Relaxed structures: CaCdZn10

In CaCdZn10, every Zn atom was replaced by Li, Mg or In. Each began in the structure of CaCdZn10, and the atoms and the lattice relaxed within its symmetry.

CaCdZn10 (P6/mmm), unstable to distortion according to a learned potential, relaxed in PBE (VASP):
{"group": "P6/mmm", "cell": {"a": 5.346, "c": 8.593}, "sites": [["Ca", "1b", 0, 0, 0.5], ["Cd", "1a", 0, 0, 0], ["Zn", "2c", "1/3", "2/3", 0], ["Zn", "2d", "1/3", "2/3", 0.5], ["Zn", "6i", 0, 0.5, 0.2493]]}

CaCdZn10 (P6/mmm), unstable to distortion according to a learned potential, relaxed in r2SCAN+rVV10 (VASP):
{"group": "P6/mmm", "cell": {"a": 5.229, "c": 8.388}, "sites": [["Ca", "1b", 0, 0, 0.5], ["Cd", "1a", 0, 0, 0], ["Zn", "2c", "1/3", "2/3", 0], ["Zn", "2d", "1/3", "2/3", 0.5], ["Zn", "6i", 0, 0.5, 0.2487]]}

CaCdZn10 (P6/mmm), unstable to distortion according to a learned potential, relaxed in LDA (SIESTA):
{"group": "P6/mmm", "cell": {"a": 5.047, "c": 8.15}, "sites": [["Ca", "1b", 0, 0, 0.5], ["Cd", "1a", 0, 0, 0], ["Zn", "2c", "1/3", "2/3", 0], ["Zn", "2d", "1/3", "2/3", 0.5], ["Zn", "6i", 0, 0.5, 0.2488]]}

CaCdLi10 (P6/mmm), unstable to distortion according to a learned potential, relaxed in LDA (SIESTA):
{"group": "P6/mmm", "cell": {"a": 5.413, "c": 9.385}, "sites": [["Ca", "1b", 0, 0, 0.5], ["Cd", "1a", 0, 0, 0], ["Li", "2c", "1/3", "2/3", 0], ["Li", "2d", "1/3", "2/3", 0.5], ["Li", "6i", 0, 0.5, 0.243]]}

CaCdMg10 (P6/mmm), unstable to distortion according to a learned potential, relaxed in LDA (SIESTA):
{"group": "P6/mmm", "cell": {"a": 5.772, "c": 9.981}, "sites": [["Ca", "1b", 0, 0, 0.5], ["Cd", "1a", 0, 0, 0], ["Mg", "2c", "1/3", "2/3", 0], ["Mg", "2d", "1/3", "2/3", 0.5], ["Mg", "6i", 0, 0.5, 0.2498]]}

CaCdIn10 (P6/mmm), unstable to distortion according to a learned potential, relaxed in r2SCAN+rVV10 (VASP):
{"group": "P6/mmm", "cell": {"a": 6.117, "c": 10.456}, "sites": [["Ca", "1b", 0, 0, 0.5], ["Cd", "1a", 0, 0, 0], ["In", "2c", "1/3", "2/3", 0], ["In", "2d", "1/3", "2/3", 0.5], ["In", "6i", 0, 0.5, 0.2546]]}

CaCdIn10 (P6/mmm), unstable to distortion according to a learned potential, relaxed in LDA (SIESTA):
{"group": "P6/mmm", "cell": {"a": 6.026, "c": 10.327}, "sites": [["Ca", "1b", 0, 0, 0.5], ["Cd", "1a", 0, 0, 0], ["In", "2c", "1/3", "2/3", 0], ["In", "2d", "1/3", "2/3", 0.5], ["In", "6i", 0, 0.5, 0.2537]]}
